Relaxed structures from a DFT study of Au on In's site in In2O3 (Ia-3)

They can include metastable forms and reference structures, such as a clean host or a free molecule. Learned potentials proposed many of the starting structures, and made any amorphous part.

A periodic cell (AuIn31O48), relaxed in HSE06:
80
Lattice="0 0 -10.1568 0 10.1568 0 10.1568 0 0" pbc="T T T"
In 7.589 2.229 -10.11
In 2.511 2.861 -10.142
O 3.623 1.343 -9.2
O 6.468 3.772 -9.171
O 1.422 6.434 -9.184
O 8.812 8.937 -9.237
O 1.29 9.241 -8.88
O 0.963 3.671 -8.816
O 6.058 6.536 -8.827
O 4.05 8.731 -8.817
O 6.333 0.956 -8.724
O 3.721 4.107 -8.739
O 8.806 6.107 -8.742
O 8.925 1.674 -8.613
In 5.053 2.55 -7.953
In 0.007 7.642 -7.978
In 2.861 0.016 -7.641
In 7.947 0.087 -7.589
In 2.192 5.083 -7.624
In 7.266 5.101 -7.614
In 5.076 7.634 -7.286
In 10.136 2.582 -7.235
O 1.331 0.971 -6.522
O 8.793 4.155 -6.469
O 3.74 6.047 -6.514
O 9.168 8.756 -6.46
O 6.425 9.203 -6.504
O 4.091 1.423 -6.423
O 6.045 3.658 -6.416
O 0.965 6.508 -6.443
O 6.491 6.436 -6.052
O 3.657 8.822 -6.074
O 1.422 3.735 -6.045
O 8.747 1.352 -5.943
In 5.077 0 -5.081
In 10.155 -0.001 -5.081
In 2.532 2.183 -5.072
In 7.606 2.894 -5.059
In 5.077 5.078 -5.081
In 10.155 5.078 -5.081
In 2.549 7.262 -5.103
In 7.623 7.973 -5.09
O 1.408 8.804 -4.218
O 6.498 1.335 -4.088
O 3.663 3.72 -4.109
O 8.732 6.421 -4.117
O 3.73 0.953 -3.658
O 0.988 1.4 -3.702
O 9.189 3.648 -3.719
O 1.361 6.001 -3.693
O 4.11 6.498 -3.746
O 6.064 8.733 -3.739
O 6.414 4.109 -3.648
O 8.824 9.185 -3.639
In 5.078 2.523 -2.876
In 0.019 7.574 -2.925
In 2.207 10.068 -2.572
In 2.888 5.055 -2.547
In 7.962 5.073 -2.538
In 7.294 10.14 -2.522
In 10.146 2.514 -2.185
In 5.101 7.606 -2.209
O 1.227 8.484 -1.547
O 1.347 4.048 -1.419
O 6.433 6.05 -1.423
O 3.822 9.2 -1.438
O 8.865 0.915 -1.28
O 6.104 1.424 -1.345
O 4.096 3.62 -1.335
O 9.191 6.485 -1.345
O 8.732 3.722 -0.978
O 3.685 6.385 -0.991
O 6.531 8.813 -0.962
O 1.341 1.22 -0.925
In 2.565 7.927 -0.052
Au -0.001 -0.001 -0.002
In 5.077 0 -0.003
In 5.077 5.078 -0.003
In 10.155 5.078 -0.002
In 7.643 7.295 -0.02

A periodic cell (AuIn31O48, charge -1, net moment 1 μB), relaxed in HSE06:
80
Lattice="0 0 -10.1568 0 10.1568 0 10.1568 0 0" pbc="T T T"
In 2.555 7.953 -10.108
O 3.636 1.333 -9.189
O 6.495 3.732 -9.208
O 1.433 6.343 -9.212
O 8.753 8.801 -9.144
O 6.417 0.981 -8.754
O 9.13 1.448 -8.846
O 0.974 3.627 -8.829
O 6.064 6.49 -8.821
O 4.206 8.74 -8.822
O 3.739 4.096 -8.747
O 8.819 6.052 -8.733
O 1.531 8.925 -8.503
In 5.08 2.531 -7.984
In 0.017 7.601 -7.947
In 7.969 0.005 -7.644
In 2.198 5.059 -7.63
In 7.28 5.069 -7.637
In 2.911 10.139 -7.599
In 10.154 2.522 -7.305
In 5.104 7.615 -7.275
O 1.34 0.973 -6.515
O 8.815 4.103 -6.518
O 3.743 6.043 -6.514
O 6.439 9.192 -6.504
O 4.111 1.423 -6.43
O 6.048 3.658 -6.437
O 0.979 6.47 -6.412
O 9.189 8.734 -6.411
O 8.734 1.345 -6.062
O 1.42 3.727 -6.065
O 6.514 6.419 -6.052
O 3.696 8.798 -6.026
In 0.003 0.002 -5.088
In 5.081 0.002 -5.088
In 2.53 2.19 -5.091
In 7.621 2.889 -5.086
In 0.003 5.08 -5.088
In 5.081 5.08 -5.088
In 2.542 7.271 -5.088
In 7.632 7.969 -5.084
O 6.467 1.362 -4.15
O 3.649 3.741 -4.123
O 8.743 6.432 -4.111
O 1.428 8.816 -4.113
O 0.974 1.426 -3.765
O 9.184 3.69 -3.764
O 3.724 0.968 -3.671
O 6.419 4.117 -3.662
O 1.347 6.058 -3.657
O 4.115 6.502 -3.738
O 6.052 8.737 -3.745
O 8.823 9.187 -3.66
In 5.059 2.545 -2.9
In 0.009 7.638 -2.87
In 7.252 0.022 -2.577
In 2.882 5.091 -2.539
In 7.965 5.101 -2.545
In 2.193 10.155 -2.532
In 10.146 2.559 -2.229
In 5.082 7.63 -2.192
O 8.632 1.234 -1.671
O 5.957 1.42 -1.353
O 4.099 3.671 -1.355
O 1.344 4.108 -1.442
O 6.423 6.064 -1.428
O 3.746 9.18 -1.421
O 9.189 6.533 -1.347
O 1.033 8.712 -1.33
O 1.41 1.359 -1.031
O 8.73 3.817 -0.963
O 3.669 6.427 -0.968
O 6.527 8.827 -0.987
In 7.608 2.207 -0.068
Au 0.003 0.002 -0.009
In 5.081 0.002 -0.009
In 2.527 2.865 -0.015
In 0.003 5.08 -0.009
In 5.082 5.08 -0.009
In 7.636 7.295 -0.003

A periodic cell (AuIn31O48, charge -2), relaxed in HSE06:
80
Lattice="0 0 -10.1568 0 10.1568 0 10.1568 0 0" pbc="T T T"
In 7.65 7.312 -10.152
In 2.556 7.939 -10.12
O 3.61 1.331 -9.183
O 6.47 3.745 -9.21
O 1.43 6.328 -9.222
O 8.705 8.816 -9.09
O 0.981 3.62 -8.832
O 6.07 6.491 -8.817
O 4.208 8.731 -8.832
O 6.345 0.962 -8.745
O 8.894 1.687 -8.65
O 3.736 4.094 -8.749
O 8.82 6.049 -8.727
O 1.554 8.879 -8.48
In 5.067 2.53 -7.986
In 10.152 7.622 -7.95
In 7.96 0.062 -7.632
In 2.19 5.061 -7.645
In 7.276 5.061 -7.639
In 2.898 10.141 -7.609
In 10.138 2.553 -7.272
In 5.114 7.627 -7.282
O 1.332 0.985 -6.532
O 8.798 4.133 -6.478
O 3.743 6.04 -6.521
O 6.444 9.205 -6.496
O 4.102 1.422 -6.429
O 6.043 3.656 -6.432
O 0.967 6.463 -6.431
O 9.181 8.742 -6.399
O 1.424 3.732 -6.062
O 6.51 6.426 -6.051
O 8.737 1.345 -5.965
O 3.713 8.797 -6.038
In 0.003 0.002 -5.088
In 5.081 0.002 -5.088
In 2.525 2.181 -5.092
In 7.621 2.894 -5.057
In 0.003 5.08 -5.088
In 5.081 5.08 -5.088
In 2.542 7.267 -5.118
In 7.638 7.979 -5.084
O 1.426 8.815 -4.21
O 6.45 1.364 -4.138
O 3.653 3.735 -4.124
O 8.739 6.428 -4.113
O 0.982 1.418 -3.776
O 3.719 0.955 -3.679
O 9.196 3.697 -3.745
O 6.42 4.121 -3.655
O 1.365 6.027 -3.697
O 4.12 6.504 -3.744
O 6.061 8.738 -3.746
O 8.831 9.175 -3.643
In 5.05 2.534 -2.894
In 0.025 7.607 -2.903
In 7.265 0.019 -2.567
In 2.887 5.099 -2.537
In 7.972 5.099 -2.53
In 2.203 10.098 -2.543
In 0.011 2.538 -2.226
In 5.096 7.63 -2.189
O 8.61 1.281 -1.695
O 1.268 8.474 -1.524
O 4.092 3.669 -1.359
O 1.343 4.111 -1.449
O 6.427 6.066 -1.427
O 3.818 9.198 -1.431
O 5.955 1.429 -1.344
O 9.182 6.54 -1.343
O 1.456 1.344 -1.084
O 8.733 3.833 -0.954
O 3.693 6.415 -0.966
O 6.554 8.829 -0.993
In 7.607 2.221 -0.056
In 5.082 0.002 -0.009
In 2.512 2.847 -0.024
In 0.003 5.08 -0.009
In 5.081 5.08 -0.009
Au 0.001 10.156 -0.011

A periodic cell (AuIn31O48, charge +2), relaxed in DD-RSH-CAM:
80
Lattice="0 0 -10.1568 0 10.1568 0 10.1568 0 0" pbc="T T T"
In 5.085 0.006 -10.15
In 7.604 2.205 -10.15
In 0.006 5.086 -10.151
In 5.084 5.084 -10.151
In 2.564 7.965 -10.152
In 2.556 2.911 -10.106
Au 10.156 10.153 -10.147
O 8.87 8.896 -9.295
O 3.687 1.367 -9.194
O 6.513 3.745 -9.175
O 1.416 6.476 -9.171
O 9.311 1.294 -8.887
O 1.272 9.311 -8.863
O 0.963 3.688 -8.791
O 8.799 6.122 -8.759
O 6.051 6.524 -8.819
O 4.046 8.771 -8.788
O 6.475 0.987 -8.741
O 3.735 4.123 -8.722
In 0.006 7.605 -7.954
In 5.098 2.568 -7.946
In 7.964 0.006 -7.592
In 2.913 0.053 -7.6
In 2.211 5.098 -7.589
In 7.276 5.107 -7.609
In 5.063 7.621 -7.265
In 0.053 2.557 -7.245
O 1.367 0.964 -6.469
O 8.83 4.118 -6.512
O 3.735 6.069 -6.479
O 9.183 8.754 -6.463
O 6.424 9.188 -6.501
O 4.124 1.436 -6.42
O 6.068 3.679 -6.422
O 0.981 6.515 -6.413
O 8.771 1.37 -6.111
O 6.49 6.434 -6.056
O 1.436 3.737 -6.034
O 3.645 8.83 -6.039
In 0.006 0.007 -5.073
In 5.084 0.006 -5.072
In 2.568 2.211 -5.058
In 7.621 2.892 -5.095
In 0.007 5.085 -5.073
In 5.084 5.085 -5.073
In 2.548 7.276 -5.051
In 7.602 7.958 -5.086
O 6.524 1.338 -4.105
O 3.679 3.735 -4.088
O 8.734 6.433 -4.111
O 1.399 8.8 -4.035
O 0.986 1.415 -3.682
O 9.187 3.656 -3.734
O 6.434 4.101 -3.667
O 4.101 6.49 -3.723
O 6.046 8.734 -3.724
O 8.802 9.206 -3.676
O 3.745 0.982 -3.643
O 1.338 6.052 -3.634
In 5.106 2.548 -2.881
In 10.117 7.613 -2.899
In 2.205 0.007 -2.553
In 7.958 5.071 -2.556
In 2.892 5.063 -2.536
In 7.258 10.117 -2.543
In 0.005 2.566 -2.194
In 5.07 7.602 -2.199
O 6.123 1.399 -1.358
O 1.369 4.046 -1.387
O 6.432 6.045 -1.425
O 9.205 6.481 -1.356
O 3.694 9.184 -1.403
O 8.901 0.86 -1.28
O 4.117 3.645 -1.327
O 0.859 8.878 -1.259
O 8.754 3.694 -0.973
O 3.655 6.424 -0.969
O 6.481 8.802 -0.952
O 1.287 1.267 -0.845
In 7.612 7.256 -0.041

A periodic cell (AuIn31O48, charge +1, net moment 1 μB), relaxed in DD-RSH-CAM:
80
Lattice="0 0 -10.1568 0 10.1568 0 10.1568 0 0" pbc="T T T"
In 7.595 2.211 -10.138
In 2.528 2.886 -10.136
O 8.833 8.912 -9.272
O 3.651 1.355 -9.205
O 6.487 3.752 -9.182
O 1.408 6.455 -9.187
O 1.274 9.271 -8.874
O 9.126 1.467 -8.773
O 0.96 3.682 -8.813
O 8.793 6.113 -8.763
O 6.048 6.524 -8.831
O 4.043 8.754 -8.813
O 6.401 0.977 -8.742
O 3.722 4.112 -8.744
In 5.068 2.558 -7.959
In 10.156 7.623 -7.977
In 2.877 0.031 -7.632
In 7.947 0.037 -7.602
In 2.194 5.091 -7.619
In 7.263 5.103 -7.621
In 0.004 2.563 -7.258
In 5.061 7.626 -7.286
O 1.342 0.968 -6.502
O 8.804 4.126 -6.505
O 3.728 6.059 -6.504
O 9.168 8.755 -6.469
O 6.417 9.191 -6.509
O 4.097 1.425 -6.433
O 6.05 3.67 -6.429
O 0.965 6.508 -6.439
O 1.416 3.735 -6.053
O 6.482 6.435 -6.065
O 3.646 8.824 -6.069
O 8.748 1.361 -6.044
In 5.073 0.002 -5.087
In 10.151 0.003 -5.087
In 2.54 2.199 -5.077
In 7.606 2.892 -5.085
In 5.073 5.081 -5.087
In 10.151 5.08 -5.087
In 2.54 7.269 -5.088
In 7.605 7.964 -5.096
O 6.501 1.338 -4.104
O 3.665 3.727 -4.108
O 8.73 6.427 -4.122
O 1.399 8.8 -4.129
O 3.728 0.97 -3.664
O 0.979 1.406 -3.705
O 9.18 3.653 -3.735
O 6.418 4.103 -3.67
O 1.342 6.035 -3.669
O 4.096 6.491 -3.744
O 6.049 8.737 -3.739
O 8.805 9.194 -3.671
In 5.085 2.535 -2.888
In 10.142 7.598 -2.916
In 2.882 5.059 -2.553
In 7.953 5.071 -2.555
In 2.198 10.124 -2.571
In 7.27 10.13 -2.542
In 10.148 2.538 -2.198
In 5.078 7.604 -2.214
O 6.103 1.407 -1.36
O 1.352 4.048 -1.411
O 6.425 6.049 -1.429
O 9.186 6.479 -1.361
O 1.022 8.692 -1.402
O 3.745 9.184 -1.431
O 8.873 0.892 -1.298
O 4.099 3.638 -1.344
O 8.739 3.707 -0.986
O 3.659 6.41 -0.992
O 6.495 8.807 -0.969
O 1.312 1.25 -0.9
In 5.073 0.002 -0.008
In 5.073 5.081 -0.008
In 10.152 5.081 -0.009
In 7.619 7.278 -0.038
In 2.551 7.95 -0.035
Au 10.153 10.155 -0.011

A periodic cell (AuIn31O48), relaxed in DD-RSH-CAM:
80
Lattice="0 0 -10.1568 0 10.1568 0 10.1568 0 0" pbc="T T T"
In 7.592 2.227 -10.105
In 2.514 2.864 -10.14
O 3.629 1.348 -9.197
O 6.462 3.768 -9.169
O 1.415 6.44 -9.183
O 8.82 8.936 -9.241
O 1.29 9.242 -8.889
O 0.966 3.678 -8.812
O 8.801 6.11 -8.75
O 6.059 6.528 -8.822
O 4.046 8.737 -8.814
O 6.335 0.959 -8.73
O 3.718 4.106 -8.743
O 8.921 1.672 -8.604
In 5.054 2.55 -7.954
In 0.004 7.642 -7.982
In 2.864 0.017 -7.642
In 7.947 0.088 -7.589
In 2.19 5.085 -7.624
In 7.264 5.1 -7.614
In 5.075 7.634 -7.285
In 10.133 2.583 -7.234
O 1.335 0.973 -6.516
O 8.789 4.154 -6.461
O 3.735 6.049 -6.507
O 9.166 8.762 -6.465
O 6.428 9.202 -6.497
O 4.089 1.418 -6.426
O 6.047 3.665 -6.419
O 0.966 6.503 -6.449
O 6.485 6.44 -6.055
O 3.663 8.818 -6.076
O 1.415 3.731 -6.048
O 8.753 1.357 -5.944
In 5.078 0 -5.081
In 10.155 -0.001 -5.081
In 2.533 2.182 -5.071
In 7.608 2.895 -5.058
In 5.077 5.078 -5.081
In 10.155 5.078 -5.081
In 2.547 7.261 -5.104
In 7.622 7.974 -5.091
O 1.402 8.8 -4.218
O 6.492 1.338 -4.086
O 3.669 3.716 -4.107
O 8.74 6.425 -4.114
O 3.727 0.955 -3.665
O 0.989 1.393 -3.697
O 9.189 3.654 -3.713
O 6.419 4.107 -3.655
O 1.365 6.002 -3.7
O 4.108 6.492 -3.743
O 6.066 8.738 -3.736
O 8.82 9.182 -3.646
In 5.08 2.522 -2.877
In 0.022 7.572 -2.927
In 2.208 10.067 -2.573
In 2.89 5.056 -2.548
In 7.964 5.071 -2.538
In 7.291 10.139 -2.521
In 10.149 2.514 -2.181
In 5.101 7.605 -2.208
O 1.232 8.486 -1.556
O 1.353 4.045 -1.412
O 6.436 6.05 -1.419
O 3.82 9.197 -1.432
O 8.865 0.914 -1.272
O 6.108 1.419 -1.347
O 4.095 3.628 -1.341
O 9.188 6.477 -1.349
O 8.739 3.717 -0.979
O 3.691 6.389 -0.993
O 6.526 8.808 -0.965
O 1.334 1.22 -0.922
In 2.562 7.93 -0.056
Au -0.001 -0.001 -0.002
In 5.077 0 -0.003
In 5.077 5.078 -0.003
In 10.155 5.078 -0.002
In 7.639 7.292 -0.022

A periodic cell (AuIn31O48, charge -1, net moment 1 μB), relaxed in DD-RSH-CAM:
80
Lattice="0 0 -10.1568 0 10.1568 0 10.1568 0 0" pbc="T T T"
In 2.554 7.951 -10.111
O 3.642 1.337 -9.186
O 6.487 3.73 -9.205
O 1.426 6.345 -9.209
O 8.755 8.794 -9.139
O 6.42 0.983 -8.76
O 9.126 1.447 -8.839
O 0.976 3.632 -8.824
O 3.735 4.094 -8.753
O 6.065 6.483 -8.816
O 4.204 8.746 -8.819
O 8.816 6.054 -8.738
O 1.539 8.922 -8.508
In 5.08 2.531 -7.985
In 0.02 7.603 -7.948
In 7.971 0.006 -7.645
In 2.196 5.059 -7.631
In 7.279 5.07 -7.637
In 2.913 10.135 -7.598
In 10.153 2.524 -7.302
In 5.104 7.616 -7.275
O 1.344 0.975 -6.509
O 8.81 4.102 -6.511
O 3.74 6.045 -6.507
O 6.443 9.191 -6.498
O 4.109 1.415 -6.435
O 6.049 3.665 -6.442
O 0.982 6.464 -6.415
O 9.187 8.741 -6.414
O 8.74 1.349 -6.064
O 1.415 3.724 -6.066
O 6.506 6.424 -6.054
O 3.703 8.793 -6.027
In 0.003 0.002 -5.088
In 5.081 0.001 -5.088
In 2.53 2.188 -5.091
In 7.62 2.891 -5.087
In 0.003 5.08 -5.088
In 5.082 5.08 -5.088
In 2.543 7.27 -5.088
In 7.633 7.971 -5.085
O 6.46 1.367 -4.149
O 3.657 3.736 -4.121
O 8.748 6.436 -4.11
O 1.422 8.811 -4.112
O 0.976 1.419 -3.761
O 9.181 3.696 -3.76
O 3.72 0.97 -3.677
O 6.423 4.115 -3.669
O 1.353 6.058 -3.665
O 4.113 6.495 -3.734
O 6.055 8.745 -3.741
O 8.819 9.184 -3.666
In 5.059 2.544 -2.901
In 0.01 7.635 -2.872
In 7.25 0.025 -2.578
In 2.883 5.09 -2.539
In 7.967 5.101 -2.545
In 2.191 10.154 -2.531
In 10.143 2.557 -2.228
In 5.082 7.63 -2.19
O 8.625 1.237 -1.667
O 5.958 1.414 -1.357
O 4.097 3.677 -1.359
O 1.346 4.106 -1.437
O 6.427 6.066 -1.422
O 9.186 6.527 -1.351
O 3.743 9.178 -1.415
O 1.036 8.713 -1.337
O 1.408 1.367 -1.036
O 8.737 3.815 -0.966
O 3.676 6.43 -0.97
O 6.521 8.823 -0.989
In 7.608 2.209 -0.066
Au 0.003 0.002 -0.009
In 5.081 0.002 -0.009
In 2.526 2.868 -0.016
In 0.003 5.08 -0.009
In 5.082 5.08 -0.009
In 7.636 7.292 -0.002

A periodic cell (AuIn31O48, charge -2), relaxed in DD-RSH-CAM:
80
Lattice="0 0 -10.1568 0 10.1568 0 10.1568 0 0" pbc="T T T"
In 7.622 7.277 -10.142
In 2.542 7.941 -10.134
O 3.625 1.341 -9.183
O 6.461 3.725 -9.213
O 1.42 6.355 -9.204
O 8.573 8.697 -8.974
O 6.346 0.956 -8.751
O 0.985 3.628 -8.829
O 3.728 4.101 -8.76
O 6.045 6.463 -8.797
O 4.167 8.733 -8.816
O 8.928 1.626 -8.668
O 8.811 5.987 -8.742
O 1.457 8.973 -8.591
In 5.064 2.523 -7.989
In 10.124 7.62 -7.951
In 7.943 0.038 -7.627
In 2.18 5.065 -7.645
In 7.268 5.052 -7.632
In 2.883 10.135 -7.632
In 10.141 2.544 -7.278
In 5.107 7.626 -7.274
O 1.343 0.985 -6.545
O 8.791 4.122 -6.46
O 3.724 6.038 -6.501
O 6.437 9.207 -6.472
O 4.101 1.409 -6.439
O 6.039 3.667 -6.446
O 0.957 6.465 -6.449
O 9.192 8.744 -6.365
O 1.41 3.727 -6.068
O 3.7 8.79 -6.053
O 8.743 1.349 -5.976
O 6.494 6.437 -6.045
In 0.003 0.002 -5.088
In 5.081 0.002 -5.088
In 2.528 2.178 -5.103
In 7.628 2.894 -5.06
In 0.003 5.08 -5.088
In 5.082 5.08 -5.087
In 2.534 7.266 -5.116
In 7.635 7.982 -5.072
O 1.42 8.811 -4.199
O 6.462 1.37 -4.122
O 3.669 3.723 -4.131
O 8.753 6.433 -4.109
O 0.969 1.417 -3.811
O 3.726 0.953 -3.704
O 9.207 3.696 -3.726
O 6.439 4.121 -3.674
O 1.373 6.038 -3.715
O 4.123 6.494 -3.729
O 6.062 8.751 -3.738
O 8.819 9.175 -3.63
In 5.055 2.534 -2.901
In 0.022 7.617 -2.898
In 7.279 0.025 -2.543
In 2.896 5.108 -2.543
In 7.983 5.096 -2.531
In 2.22 10.122 -2.548
In 0.04 2.54 -2.224
In 5.099 7.637 -2.186
O 8.704 1.189 -1.586
O 1.237 8.531 -1.509
O 5.996 1.427 -1.359
O 4.118 3.697 -1.378
O 1.352 4.174 -1.433
O 6.435 6.059 -1.415
O 3.817 9.204 -1.425
O 9.178 6.532 -1.347
O 1.59 1.463 -1.202
O 8.743 3.805 -0.971
O 3.702 6.436 -0.963
O 6.538 8.818 -0.992
Au 0 0.002 -0.01
In 5.081 0.002 -0.009
In 7.621 2.22 -0.041
In 2.541 2.883 -0.034
In 0.003 5.08 -0.009
In 5.081 5.08 -0.009
